Relaxed structures: BeCdZn2S4

One point defect at a time was put into BeCdZn2S4: Be vacancy (site 2 of 2); S vacancy (site 5 of 8); S vacancy (site 6 of 8). The perfect cell has 32 atoms. Its lattice was held, and the atoms relaxed.

A neutral Be vacancy (site 2 of 2) in BeCdZn2S4 (Cm), 32-atom cell, spin-polarized, relaxed in r2SCAN:
31
Lattice="0 7.5781 0 0.5998 -3.7891 -6.5671 -12.6151 -1.8945 0.033" pbc="T T T"
S -5.057 -1.898 -5.896
S -5.103 1.895 -5.905
Zn -2.682 -1.896 -5.687
Zn -2.756 1.895 -5.706
S -8.412 -3.784 -5.14
Zn -6.096 -3.781 -4.938
Zn -6.02 -0.01 -4.894
S -8.34 -0.004 -4.819
S -11.196 -1.892 -4.211
S -11.171 1.893 -4.202
Be -9.133 -1.874 -4.071
Be -9.113 1.873 -4.061
S -1.758 -1.919 -3.559
S -1.816 1.918 -3.59
Zn -12.107 0.006 -3.275
Zn -12.041 3.785 -3.198
S -5.556 3.789 -2.661
S -5.408 -0.004 -2.643
Cd -2.925 -0.007 -2.499
Cd -3.057 3.797 -2.517
S -8.618 -1.635 -1.966
S -8.6 1.64 -1.956
Zn -6.338 -1.873 -1.594
Zn -6.317 1.869 -1.582
S -11.506 0.005 -1.068
S -11.146 3.784 -1.093
Be -9.456 0.006 -0.83
S -2.407 -0.015 -0.077
S -2.443 3.802 -0.104
Cd -12.545 2.022 -0.033
Cd -12.51 5.558 -0.018

A neutral Be vacancy (site 2 of 2) in BeCdZn2S4 (Cm), 32-atom cell, spin-polarized, relaxed in PBEsol:
31
Lattice="0 7.5276 0 0.5923 -3.7638 -6.5206 -12.5192 -1.8819 0.0271" pbc="T T T"
S -5.014 -1.883 -5.861
S -5.065 1.88 -5.868
Zn -2.669 -1.883 -5.657
Zn -2.748 1.883 -5.669
S -8.353 -3.759 -5.096
Zn -6.052 -3.756 -4.908
S -8.308 -0.005 -4.899
Zn -6.023 -0.011 -4.877
S -11.098 -1.872 -4.181
S -11.076 1.875 -4.174
Be -9.018 -1.82 -4.029
Be -9 1.817 -4.02
S -1.816 1.901 -3.559
S -1.75 -1.902 -3.532
Zn -12.027 0.006 -3.255
Zn -11.954 3.761 -3.193
S -5.401 -0.007 -2.632
S -5.508 3.764 -2.643
Cd -2.944 -0.009 -2.481
Cd -3.039 3.773 -2.487
S -8.589 -1.664 -1.919
S -8.568 1.666 -1.911
Zn -6.331 -1.868 -1.584
Zn -6.308 1.861 -1.574
S -11.411 0.006 -1.059
S -11.013 3.763 -1.106
Be -9.345 0.005 -0.821
S -2.366 -0.018 -0.082
S -2.391 3.782 -0.1
Cd -12.415 2.021 -0.031
Cd -12.391 5.513 -0.021

A neutral S vacancy (site 5 of 8) in BeCdZn2S4 (Cm), 32-atom cell, relaxed in r2SCAN:
31
Lattice="0 7.5781 0 0.5998 -3.7891 -6.5671 -12.6151 -1.8945 0.033" pbc="T T T"
S -4.931 -1.83 -5.932
S -5.071 1.931 -5.919
Zn -2.532 -1.789 -5.833
Zn -2.863 2.302 -5.492
S -8.365 -0.019 -5.166
S -8.3 -3.776 -5.132
Zn -5.947 -3.709 -4.868
Zn -6.039 -0.001 -4.941
S -11.228 -1.929 -4.326
S -11.117 1.889 -4.194
Be -9.115 -1.919 -4.148
Be -9.044 1.89 -4.078
S -1.814 -2.043 -3.62
S -1.806 1.908 -3.551
Zn -12.047 -0.037 -3.292
Zn -12.106 3.792 -3.267
Cd -3.02 -0.101 -2.656
S -5.512 0.012 -2.675
S -5.276 3.821 -2.598
S -8.688 -1.924 -1.857
S -8.603 1.892 -1.838
Cd -2.744 3.702 -1.823
Zn -6.355 -1.91 -1.644
Zn -6.282 1.954 -1.609
S -11.461 0.056 -1.071
S -11.519 3.616 -1.057
Be -9.384 0.01 -0.834
Be -9.435 3.728 -0.831
S -2.372 0.007 -0.218
Cd -0.509 3.682 -0.053
Cd -12.451 5.635 -0.002

A neutral S vacancy (site 5 of 8) in BeCdZn2S4 (Cm), 32-atom cell, relaxed in PBEsol:
31
Lattice="0 7.5276 0 0.5923 -3.7638 -6.5206 -12.5192 -1.8819 0.0271" pbc="T T T"
S -4.888 -1.817 -5.895
S -5.037 1.914 -5.886
Zn -2.498 -1.747 -5.81
Zn -2.827 2.265 -5.474
S -8.24 -3.752 -5.1
S -8.311 -0.019 -5.133
Zn -5.993 -0.004 -4.912
Zn -5.894 -3.684 -4.841
S -11.152 -1.916 -4.304
S -11.034 1.879 -4.167
Be -9.044 -1.905 -4.117
Be -8.966 1.877 -4.054
S -1.809 -2.04 -3.594
S -1.799 1.903 -3.517
Zn -11.962 -0.035 -3.271
Zn -12.024 3.768 -3.244
S -5.466 0.01 -2.66
Cd -2.989 -0.102 -2.634
S -5.236 3.794 -2.581
S -8.638 -1.912 -1.849
S -8.545 1.878 -1.829
Cd -2.735 3.682 -1.825
Zn -6.312 -1.897 -1.636
Zn -6.235 1.938 -1.598
S -11.381 0.064 -1.061
S -11.442 3.579 -1.045
Be -9.307 0.011 -0.824
Be -9.361 3.703 -0.825
S -2.343 0.017 -0.22
Cd -0.518 3.654 -0.045
Cd -12.351 5.596 -0.006

A neutral S vacancy (site 6 of 8) in BeCdZn2S4 (Cm), 32-atom cell, relaxed in r2SCAN:
31
Lattice="0 7.5781 0 0.5998 -3.7891 -6.5671 -12.6151 -1.8945 0.033" pbc="T T T"
Cd -11.918 1.908 -6.517
S -5.017 -1.926 -5.913
S -5.009 1.875 -5.872
Zn -2.647 -1.879 -5.691
Zn -2.604 1.842 -5.706
S -8.237 -3.777 -5.052
S -8.352 -0.006 -5.132
Zn -6.029 -0.046 -4.965
Zn -5.853 3.764 -4.66
S -11.189 -1.914 -4.214
S -11.102 1.897 -4.162
Be -9.078 -1.902 -4.103
Be -9.025 1.932 -4.05
S -1.899 -2.109 -3.531
S -1.847 2.004 -3.539
Zn -12.122 0.005 -3.267
Zn -12.177 3.759 -3.277
S -5.394 0.006 -2.703
Cd -3.841 3.687 -2.653
Cd -2.83 -0.043 -2.57
S -8.605 -1.89 -1.822
S -8.518 1.944 -1.828
Zn -6.181 1.94 -1.642
Zn -6.38 -1.602 -1.426
S -11.358 0.031 -1.068
S -11.409 3.779 -1.092
Be -9.303 0.03 -0.789
Be -9.352 3.778 -0.795
S -2.554 3.76 -0.313
S -2.394 -0.012 -0.12
Cd -0.064 3.794 -0.056

A neutral S vacancy (site 6 of 8) in BeCdZn2S4 (Cm), 32-atom cell, relaxed in PBEsol:
31
Lattice="0 7.5276 0 0.5923 -3.7638 -6.5206 -12.5192 -1.8819 0.0271" pbc="T T T"
Cd -11.823 1.896 -6.473
S -4.981 -1.91 -5.879
S -4.97 1.863 -5.834
Zn -2.585 1.831 -5.662
Zn -2.63 -1.864 -5.646
S -8.3 -0.005 -5.097
S -8.187 -3.752 -5.027
Zn -5.985 -0.044 -4.929
Zn -5.824 3.743 -4.667
S -11.117 -1.904 -4.184
Be -9.01 -1.888 -4.068
S -11.022 1.882 -4.134
Be -8.949 1.91 -4.024
S -1.909 -2.115 -3.49
S -1.853 2.007 -3.499
Zn -12.102 3.728 -3.255
Zn -12.042 0.005 -3.245
S -5.346 0.013 -2.688
Cd -2.807 -0.043 -2.55
Cd -3.827 3.661 -2.616
S -8.544 -1.882 -1.82
S -8.451 1.932 -1.822
Zn -6.113 1.965 -1.657
Zn -6.313 -1.625 -1.446
S -11.266 0.03 -1.064
S -11.324 3.752 -1.087
Be -9.213 0.035 -0.783
Be -9.271 3.753 -0.799
S -2.528 3.736 -0.312
S -2.368 -0.009 -0.118
Cd -0.054 3.765 -0.05
